Relaxed structures: Al3P2As

Films of Al3P2As with (100) faces were cut to different thicknesses. Each has the bulk's composition, and bare surfaces. Indices refer to the conventional cell of the ordered crystal (Pmn21). On the cubic axes of the simpler crystal in which P and As aren't told apart, (100) is of the type {110}. The in-plane lattice was held at the bulk's, and all atoms relaxed.

The (100) surface of Al3P2As (Pmn21), 3.9 Å film, relaxed in PBE (VASP):
12
Lattice="11.8502 0 0 0 5.5714 0 0 0 14.9728" pbc="T T F"
As 0.985 1.164 6.184
P 4.96 1.161 6.356
P 8.866 1.163 6.378
Al 2.997 0.219 7.215
Al 6.908 0.228 7.254
Al 10.831 0.243 7.261
Al 1.019 3.029 7.712
Al 4.942 3.014 7.719
Al 8.853 3.005 7.758
P 2.984 3.949 8.595
P 6.891 3.947 8.617
As 10.865 3.949 8.789

The (100) surface of Al3P2As (Pmn21), 5.9 Å film, relaxed in PBE (VASP):
18
Lattice="11.8502 0 0 0 5.5714 0 0 0 16.9456" pbc="T T F"
As 1.02 1.429 6.208
P 8.832 1.389 6.34
P 4.957 1.374 6.361
Al 3.013 0.189 6.889
Al 6.903 0.202 6.906
Al 10.816 0.264 6.855
Al 4.949 2.546 8.473
Al 8.813 2.518 8.473
Al 1.056 2.554 8.473
P 3 3.983 8.473
P 6.894 3.981 8.473
As 10.849 3.974 8.473
Al 6.903 0.202 10.04
Al 3.013 0.189 10.056
Al 10.816 0.264 10.091
P 4.957 1.374 10.585
P 8.832 1.389 10.605
As 1.02 1.429 10.738

The (100) surface of Al3P2As (Pmn21), 7.9 Å film, relaxed in PBE (VASP):
24
Lattice="11.8502 0 0 0 5.5714 0 0 0 18.9183" pbc="T T F"
As 1.022 1.423 6.168
P 8.825 1.396 6.337
P 4.963 1.377 6.363
Al 3.011 0.258 6.999
Al 6.904 0.255 7.023
Al 10.818 0.335 6.953
Al 1.049 2.666 8.318
Al 4.949 2.635 8.37
Al 8.819 2.608 8.37
P 3.005 4.041 8.521
P 6.895 4.035 8.537
As 10.842 4.043 8.515
P 4.955 1.25 10.381
As 1.008 1.257 10.403
P 8.845 1.255 10.397
Al 3.032 5.394 10.549
Al 6.901 5.42 10.548
Al 10.801 5.451 10.601
Al 4.946 3.041 11.896
Al 8.839 3.044 11.92
Al 1.033 3.121 11.965
P 3.025 4.181 12.581
P 6.887 4.163 12.556
As 10.828 4.209 12.75

The (100) surface of Al3P2As (Pmn21), 9.9 Å film, relaxed in PBE (VASP):
30
Lattice="11.8502 0 0 0 5.5714 0 0 0 20.8911" pbc="T T F"
As 1.027 1.464 6.181
P 4.964 1.416 6.387
P 8.818 1.436 6.357
Al 10.817 0.367 6.916
Al 3.013 0.284 6.979
Al 6.902 0.28 7.008
Al 4.948 2.641 8.424
Al 8.814 2.625 8.414
Al 1.055 2.684 8.352
As 10.841 4.05 8.441
P 6.89 4.045 8.505
P 3.011 4.052 8.484
As 1.021 1.325 10.446
P 4.953 1.307 10.446
P 8.835 1.313 10.446
Al 3.029 5.43 10.446
Al 6.898 5.458 10.446
Al 10.806 5.512 10.446
P 6.89 4.045 12.386
P 3.011 4.052 12.407
Al 4.948 2.641 12.468
Al 8.814 2.625 12.477
Al 1.055 2.684 12.539
As 10.841 4.05 12.451
Al 3.013 0.284 13.912
Al 6.902 0.28 13.883
Al 10.817 0.367 13.975
P 4.964 1.416 14.504
P 8.818 1.436 14.534
As 1.027 1.464 14.71
